Relaxed structures: Ba2BiSbO6

In Ba2BiSbO6, every Ba atom was replaced by Ca or Sr. Each began in the structure of Ba2BiSbO6, and the atoms and the lattice relaxed within its symmetry.

Ba2BiSbO6 (R-3), relaxed in LDA (GPAW):
{"group": "R-3", "cell": {"a": 6.009, "c": 14.488}, "sites": [["Ba", "6c", 0, 0, 0.2489], ["Bi", "3b", 0, 0, 0.5], ["O", "18f", 0.027, 0.4644, 0.7452], ["Sb", "3a", 0, 0, 0]]}

Ba2BiSbO6 (R-3), relaxed in vdW-DF (SIESTA):
{"group": "R-3", "cell": {"a": 6.28, "c": 15.072}, "sites": [["Ba", "6c", 0, 0, 0.248], ["Bi", "3b", 0, 0, 0.5], ["O", "18f", 0.0265, 0.4531, 0.7462], ["Sb", "3a", 0, 0, 0]]}

Ca2BiSbO6 (R-3), relaxed in SCAN+rVV10 (VASP):
{"group": "R-3", "cell": {"a": 5.874, "c": 14.061}, "sites": [["Bi", "3b", 0, 0, 0.5], ["Ca", "6c", 0, 0, 0.2254], ["O", "18f", 0.0306, 0.287, 0.0843], ["Sb", "3a", 0, 0, 0]]}

Ca2BiSbO6 (R-3), relaxed in vdW-DF (SIESTA):
{"group": "R-3", "cell": {"a": 6.039, "c": 14.607}, "sites": [["Bi", "3b", 0, 0, 0.5], ["Ca", "6c", 0, 0, 0.2222], ["O", "18f", 0.025, 0.2873, 0.0856], ["Sb", "3a", 0, 0, 0]]}

Sr2BiSbO6 (R-3), relaxed in LDA (GPAW):
{"group": "R-3", "cell": {"a": 5.938, "c": 13.977}, "sites": [["Bi", "3b", 0, 0, 0.5], ["O", "18f", 0.0367, 0.4304, 0.7487], ["Sb", "3a", 0, 0, 0], ["Sr", "6c", 0, 0, 0.2403]]}

Sr2BiSbO6 (R-3), relaxed in vdW-DF (SIESTA):
{"group": "R-3", "cell": {"a": 6.19, "c": 14.599}, "sites": [["Bi", "3b", 0, 0, 0.5], ["O", "18f", 0.0357, 0.4251, 0.7494], ["Sb", "3a", 0, 0, 0], ["Sr", "6c", 0, 0, 0.2388]]}

Ca2BiSbO6 (R-3), held on the lattice of Ba2BiSbO6, relaxed in HSE06 (our DFT code):
{"group": "R-3", "cell": {"a": 6.066, "c": 14.702}, "sites": [["Bi", "3b", 0, 0, 0.5], ["Ca", "6c", 0, 0, 0.2163], ["O", "18f", 0.0337, 0.2819, 0.0849], ["Sb", "3a", 0, 0, 0]]}

Ca2BiSbO6 (R-3), held on the lattice of Ba2BiSbO6, relaxed in PBEsol (our DFT code):
{"group": "R-3", "cell": {"a": 6.07, "c": 14.624}, "sites": [["Bi", "3b", 0, 0, 0.5], ["Ca", "6c", 0, 0, 0.2163], ["O", "18f", 0.0298, 0.2817, 0.0861], ["Sb", "3a", 0, 0, 0]]}

Ca2BiSbO6 (R-3), held on the lattice of Ba2BiSbO6, relaxed in r2SCAN (our DFT code):
{"group": "R-3", "cell": {"a": 6.08, "c": 14.732}, "sites": [["Bi", "3b", 0, 0, 0.5], ["Ca", "6c", 0, 0, 0.2168], ["O", "18f", 0.0316, 0.2812, 0.0852], ["Sb", "3a", 0, 0, 0]]}

Ca2BiSbO6 (R-3), held on the lattice of Ba2BiSbO6, relaxed in LDA (GPAW):
{"group": "R-3", "cell": {"a": 6.008, "c": 14.489}, "sites": [["Bi", "3b", 0, 0, 0.5], ["Ca", "6c", 0, 0, 0.2165], ["O", "18f", 0.0296, 0.2808, 0.0859], ["Sb", "3a", 0, 0, 0]]}

Ca2BiSbO6 (R-3), held on the lattice of Ba2BiSbO6, relaxed in SCAN+rVV10 (VASP):
{"group": "R-3", "cell": {"a": 6.065, "c": 14.665}, "sites": [["Bi", "3b", 0, 0, 0.5], ["Ca", "6c", 0, 0, 0.2185], ["O", "18f", 0.0315, 0.2815, 0.085], ["Sb", "3a", 0, 0, 0]]}

Ca2BiSbO6 (R-3), held on the lattice of Ba2BiSbO6, relaxed in vdW-DF (SIESTA):
{"group": "R-3", "cell": {"a": 6.28, "c": 15.071}, "sites": [["Bi", "3b", 0, 0, 0.5], ["Ca", "6c", 0, 0, 0.2158], ["O", "18f", 0.025, 0.2815, 0.0874], ["Sb", "3a", 0, 0, 0]]}
